Relaxed structures: PdTe

Biaxial strain was applied to PdTe in the (0001) plane. Positive strain is tensile. The atoms and the rest of the lattice relaxed, so that the only stress is the imposed one.

PdTe (P63/mmc), -1.5% biaxial strain in the (0001) plane, relaxed in PBEsol (our DFT code):
{"group": "P6_3/mmc", "cell": {"a": 4.097, "c": 5.703}, "sites": [["Pd", "2a", 0, 0, 0], ["Te", "2c", "1/3", "2/3", 0.25]]}

PdTe (P63/mmc), -1.5% biaxial strain in the (0001) plane, relaxed in LDA (GPAW):
{"group": "P6_3/mmc", "cell": {"a": 4.058, "c": 5.648}, "sites": [["Pd", "2a", 0, 0, 0], ["Te", "2c", "1/3", "2/3", 0.25]]}

PdTe (P63/mmc), -1.5% biaxial strain in the (0001) plane, relaxed in r2SCAN (our DFT code):
{"group": "P6_3/mmc", "cell": {"a": 4.121, "c": 5.838}, "sites": [["Pd", "2a", 0, 0, 0], ["Te", "2c", "1/3", "2/3", 0.25]]}

PdTe (P63/mmc), -0.75% biaxial strain in the (0001) plane, relaxed in PBEsol (our DFT code):
{"group": "P6_3/mmc", "cell": {"a": 4.128, "c": 5.655}, "sites": [["Pd", "2a", 0, 0, 0], ["Te", "2c", "1/3", "2/3", 0.25]]}

PdTe (P63/mmc), -0.75% biaxial strain in the (0001) plane, relaxed in LDA (GPAW):
{"group": "P6_3/mmc", "cell": {"a": 4.089, "c": 5.6}, "sites": [["Pd", "2a", 0, 0, 0], ["Te", "2c", "1/3", "2/3", 0.25]]}

PdTe (P63/mmc), -0.75% biaxial strain in the (0001) plane, relaxed in r2SCAN (our DFT code):
{"group": "P6_3/mmc", "cell": {"a": 4.152, "c": 5.785}, "sites": [["Pd", "2a", 0, 0, 0], ["Te", "2c", "1/3", "2/3", 0.25]]}

PdTe (P63/mmc), +0.75% biaxial strain in the (0001) plane, relaxed in PBEsol (our DFT code):
{"group": "P6_3/mmc", "cell": {"a": 4.191, "c": 5.572}, "sites": [["Pd", "2a", 0, 0, 0], ["Te", "2c", "1/3", "2/3", 0.25]]}

PdTe (P63/mmc), +0.75% biaxial strain in the (0001) plane, relaxed in LDA (GPAW):
{"group": "P6_3/mmc", "cell": {"a": 4.151, "c": 5.516}, "sites": [["Pd", "2a", 0, 0, 0], ["Te", "2c", "1/3", "2/3", 0.25]]}

PdTe (P63/mmc), +0.75% biaxial strain in the (0001) plane, relaxed in r2SCAN (our DFT code):
{"group": "P6_3/mmc", "cell": {"a": 4.215, "c": 5.692}, "sites": [["Pd", "2a", 0, 0, 0], ["Te", "2c", "1/3", "2/3", 0.25]]}

PdTe (P63/mmc), +1.5% biaxial strain in the (0001) plane, relaxed in PBEsol (our DFT code):
{"group": "P6_3/mmc", "cell": {"a": 4.222, "c": 5.535}, "sites": [["Pd", "2a", 0, 0, 0], ["Te", "2c", "1/3", "2/3", 0.25]]}

PdTe (P63/mmc), +1.5% biaxial strain in the (0001) plane, relaxed in LDA (GPAW):
{"group": "P6_3/mmc", "cell": {"a": 4.182, "c": 5.478}, "sites": [["Pd", "2a", 0, 0, 0], ["Te", "2c", "1/3", "2/3", 0.25]]}

PdTe (P63/mmc), +1.5% biaxial strain in the (0001) plane, relaxed in r2SCAN (our DFT code):
{"group": "P6_3/mmc", "cell": {"a": 4.246, "c": 5.652}, "sites": [["Pd", "2a", 0, 0, 0], ["Te", "2c", "1/3", "2/3", 0.25]]}

PdTe (P63/mmc), +1.5% biaxial strain in the (0001) plane, other dimensions held, relaxed in PBEsol (our DFT code):
{"group": "P6_3/mmc", "cell": {"a": 4.222, "c": 5.612}, "sites": [["Pd", "2a", 0, 0, 0], ["Te", "2c", "1/3", "2/3", 0.25]]}

PdTe (P63/mmc), +1.5% biaxial strain in the (0001) plane, other dimensions held, relaxed in LDA (GPAW):
{"group": "P6_3/mmc", "cell": {"a": 4.182, "c": 5.556}, "sites": [["Pd", "2a", 0, 0, 0], ["Te", "2c", "1/3", "2/3", 0.25]]}

PdTe (P63/mmc), +1.5% biaxial strain in the (0001) plane, other dimensions held, relaxed in r2SCAN (our DFT code):
{"group": "P6_3/mmc", "cell": {"a": 4.246, "c": 5.736}, "sites": [["Pd", "2a", 0, 0, 0], ["Te", "2c", "1/3", "2/3", 0.25]]}
